Co3IrGa12 (Amm2)

Co3IrGa12 was derived from IrGa3 (P42/mnm) by replacing 75% of the Ir by Co in an ordered pattern.

Structure relaxed by PBEsol in the program GPAW. Relaxed separately: the machine-learned potential MACE-MPA-0.

Computing times, on virtual CPUs of a shared server
Method | k-points | One run
PBEsol (GPAW) | 5×5×5 | 3 min on 6 CPUs
MACE-MPA-0 | n/a | under 1 s on 1 CPU
One run is the wall time to compute the 16-atom cell from scratch, at fixed geometry with those k-points, plus any analysis of its bands, orbitals and charges, which differs between methods.

The density of states is a broadened average over interpolated bands, and can be 20% or more from the value at the Fermi level itself. The properties listed below are for a state with no moment on Co.

The crystal is orthorhombic (Amm2). Its primitive cell in fractional coordinates:
a, b, c = 6.266, 6.266, 6.458 Å; α, β, γ = 90°, 90°, 89.64°
Ga 0.0198 0.5032 0.5
Ga 0.5088 0.0067 0
Ga 0.4968 0.9802 0.5
Ga 0.9933 0.4912 0
Ga 0.3371 0.6629 0.2294
Ga 0.6395 0.3605 0.2417
Ga 0.1611 0.1441 0.7523
Ga 0.8559 0.8389 0.7523
Ga 0.6395 0.3605 0.7583
Ga 0.3371 0.6629 0.7706
Ga 0.8559 0.8389 0.2477
Ga 0.1611 0.1441 0.2477
Co 0.1557 0.8443 0.5
Co 0.3424 0.3483 0
Co 0.6517 0.6576 0
Ir 0.8442 0.1558 0.5

Property | Method and value
Formation energy (eV/atom) | PBEsol gives −0.326, MACE-MPA-0 gives −0.298
Volume per atom (Å³) | PBEsol gives 15.85, MACE-MPA-0 gives 16.25
Bulk modulus (GPa) | MACE-MPA-0 gives 102
Density of states within 0.4 eV of E_F (states/eV per atom) | PBEsol gives 0.34

It has no band gap in PBEsol, and the states at the Fermi level are mainly Co d and Ga p.

At 0 K, MACE-MPA-0 finds no imaginary vibration at the zone centre.